Relaxed structures: Sc2AuIn

Hydrostatic pressure was applied to Sc2AuIn. The atoms and the lattice relaxed at each pressure.

Sc2AuIn (P4/mmm), relaxed in BLYP (Quantum ESPRESSO):
{"group": "P4/mmm", "cell": {"a": 3.443, "c": 7.47}, "sites": [["Au", "1c", 0.5, 0.5, 0], ["In", "1d", 0.5, 0.5, 0.5], ["Sc", "2g", 0, 0, 0.2302]]}

Sc2AuIn (P4/mmm), relaxed in SCAN (GPAW):
{"group": "P4/mmm", "cell": {"a": 3.378, "c": 7.222}, "sites": [["Au", "1c", 0.5, 0.5, 0], ["In", "1d", 0.5, 0.5, 0.5], ["Sc", "2g", 0, 0, 0.2286]]}

Sc2AuIn (P4/mmm), relaxed in HISS (our DFT code):
{"group": "P4/mmm", "cell": {"a": 3.407, "c": 7.23}, "sites": [["Au", "1c", 0.5, 0.5, 0], ["In", "1d", 0.5, 0.5, 0.5], ["Sc", "2g", 0, 0, 0.2308]]}

Sc2AuIn (P4/mmm), relaxed in LDA (SIESTA):
{"group": "P4/mmm", "cell": {"a": 3.286, "c": 7.229}, "sites": [["Au", "1c", 0.5, 0.5, 0], ["In", "1d", 0.5, 0.5, 0.5], ["Sc", "2g", 0, 0, 0.2302]]}

Sc2AuIn (P4/mmm), at 0.5 GPa, relaxed in r2SCAN (our DFT code):
{"group": "P4/mmm", "cell": {"a": 3.363, "c": 7.355}, "sites": [["Au", "1c", 0.5, 0.5, 0], ["In", "1d", 0.5, 0.5, 0.5], ["Sc", "2g", 0, 0, 0.2305]]}

Sc2AuIn (P4/mmm), at 0.5 GPa, relaxed in PBEsol (our DFT code):
{"group": "P4/mmm", "cell": {"a": 3.326, "c": 7.305}, "sites": [["Au", "1c", 0.5, 0.5, 0], ["In", "1d", 0.5, 0.5, 0.5], ["Sc", "2g", 0, 0, 0.2312]]}

Sc2AuIn (P4/mmm), at 0.5 GPa, relaxed in BLYP (Quantum ESPRESSO):
{"group": "P4/mmm", "cell": {"a": 3.435, "c": 7.455}, "sites": [["Au", "1c", 0.5, 0.5, 0], ["In", "1d", 0.5, 0.5, 0.5], ["Sc", "2g", 0, 0, 0.2305]]}

Sc2AuIn (P4/mmm), at 0.5 GPa, relaxed in SCAN (GPAW):
{"group": "P4/mmm", "cell": {"a": 3.372, "c": 7.212}, "sites": [["Au", "1c", 0.5, 0.5, 0], ["In", "1d", 0.5, 0.5, 0.5], ["Sc", "2g", 0, 0, 0.2289]]}

Sc2AuIn (P4/mmm), at 0.5 GPa, relaxed in HISS (our DFT code):
{"group": "P4/mmm", "cell": {"a": 3.401, "c": 7.216}, "sites": [["Au", "1c", 0.5, 0.5, 0], ["In", "1d", 0.5, 0.5, 0.5], ["Sc", "2g", 0, 0, 0.231]]}

Sc2AuIn (P4/mmm), at 0.5 GPa, relaxed in HSE06 (our DFT code):
{"group": "P4/mmm", "cell": {"a": 3.403, "c": 7.225}, "sites": [["Au", "1c", 0.5, 0.5, 0], ["In", "1d", 0.5, 0.5, 0.5], ["Sc", "2g", 0, 0, 0.2305]]}

Sc2AuIn (P4/mmm), at 0.5 GPa, relaxed in LDA (SIESTA):
{"group": "P4/mmm", "cell": {"a": 3.28, "c": 7.217}, "sites": [["Au", "1c", 0.5, 0.5, 0], ["In", "1d", 0.5, 0.5, 0.5], ["Sc", "2g", 0, 0, 0.2304]]}

Sc2AuIn (P4/mmm), at 1 GPa, relaxed in r2SCAN (our DFT code):
{"group": "P4/mmm", "cell": {"a": 3.356, "c": 7.345}, "sites": [["Au", "1c", 0.5, 0.5, 0], ["In", "1d", 0.5, 0.5, 0.5], ["Sc", "2g", 0, 0, 0.2307]]}

Sc2AuIn (P4/mmm), at 1 GPa, relaxed in PBEsol (our DFT code):
{"group": "P4/mmm", "cell": {"a": 3.32, "c": 7.294}, "sites": [["Au", "1c", 0.5, 0.5, 0], ["In", "1d", 0.5, 0.5, 0.5], ["Sc", "2g", 0, 0, 0.2314]]}

Sc2AuIn (P4/mmm), at 1 GPa, relaxed in BLYP (Quantum ESPRESSO):
{"group": "P4/mmm", "cell": {"a": 3.427, "c": 7.44}, "sites": [["Au", "1c", 0.5, 0.5, 0], ["In", "1d", 0.5, 0.5, 0.5], ["Sc", "2g", 0, 0, 0.2308]]}

Sc2AuIn (P4/mmm), at 1 GPa, relaxed in SCAN (GPAW):
{"group": "P4/mmm", "cell": {"a": 3.365, "c": 7.203}, "sites": [["Au", "1c", 0.5, 0.5, 0], ["In", "1d", 0.5, 0.5, 0.5], ["Sc", "2g", 0, 0, 0.2292]]}

Sc2AuIn (P4/mmm), at 1 GPa, relaxed in HISS (our DFT code):
{"group": "P4/mmm", "cell": {"a": 3.395, "c": 7.203}, "sites": [["Au", "1c", 0.5, 0.5, 0], ["In", "1d", 0.5, 0.5, 0.5], ["Sc", "2g", 0, 0, 0.2311]]}

Sc2AuIn (P4/mmm), at 1 GPa, relaxed in HSE06 (our DFT code):
{"group": "P4/mmm", "cell": {"a": 3.397, "c": 7.211}, "sites": [["Au", "1c", 0.5, 0.5, 0], ["In", "1d", 0.5, 0.5, 0.5], ["Sc", "2g", 0, 0, 0.2307]]}

Sc2AuIn (P4/mmm), at 1 GPa, relaxed in LDA (SIESTA):
{"group": "P4/mmm", "cell": {"a": 3.275, "c": 7.206}, "sites": [["Au", "1c", 0.5, 0.5, 0], ["In", "1d", 0.5, 0.5, 0.5], ["Sc", "2g", 0, 0, 0.2306]]}

Sc2AuIn (P4/mmm), at 2 GPa, relaxed in r2SCAN (our DFT code):
{"group": "P4/mmm", "cell": {"a": 3.343, "c": 7.325}, "sites": [["Au", "1c", 0.5, 0.5, 0], ["In", "1d", 0.5, 0.5, 0.5], ["Sc", "2g", 0, 0, 0.2312]]}

Sc2AuIn (P4/mmm), at 2 GPa, relaxed in PBEsol (our DFT code):
{"group": "P4/mmm", "cell": {"a": 3.307, "c": 7.273}, "sites": [["Au", "1c", 0.5, 0.5, 0], ["In", "1d", 0.5, 0.5, 0.5], ["Sc", "2g", 0, 0, 0.2317]]}

Sc2AuIn (P4/mmm), at 2 GPa, relaxed in BLYP (Quantum ESPRESSO):
{"group": "P4/mmm", "cell": {"a": 3.411, "c": 7.414}, "sites": [["Au", "1c", 0.5, 0.5, 0], ["In", "1d", 0.5, 0.5, 0.5], ["Sc", "2g", 0, 0, 0.2314]]}

Sc2AuIn (P4/mmm), at 2 GPa, relaxed in SCAN (GPAW):
{"group": "P4/mmm", "cell": {"a": 3.352, "c": 7.186}, "sites": [["Au", "1c", 0.5, 0.5, 0], ["In", "1d", 0.5, 0.5, 0.5], ["Sc", "2g", 0, 0, 0.2297]]}

Sc2AuIn (P4/mmm), at 2 GPa, relaxed in HISS (our DFT code):
{"group": "P4/mmm", "cell": {"a": 3.384, "c": 7.177}, "sites": [["Au", "1c", 0.5, 0.5, 0], ["In", "1d", 0.5, 0.5, 0.5], ["Sc", "2g", 0, 0, 0.2314]]}

Sc2AuIn (P4/mmm), at 2 GPa, relaxed in HSE06 (our DFT code):
{"group": "P4/mmm", "cell": {"a": 3.386, "c": 7.184}, "sites": [["Au", "1c", 0.5, 0.5, 0], ["In", "1d", 0.5, 0.5, 0.5], ["Sc", "2g", 0, 0, 0.231]]}

Sc2AuIn (P4/mmm), at 2 GPa, relaxed in LDA (SIESTA):
{"group": "P4/mmm", "cell": {"a": 3.265, "c": 7.185}, "sites": [["Au", "1c", 0.5, 0.5, 0], ["In", "1d", 0.5, 0.5, 0.5], ["Sc", "2g", 0, 0, 0.2309]]}
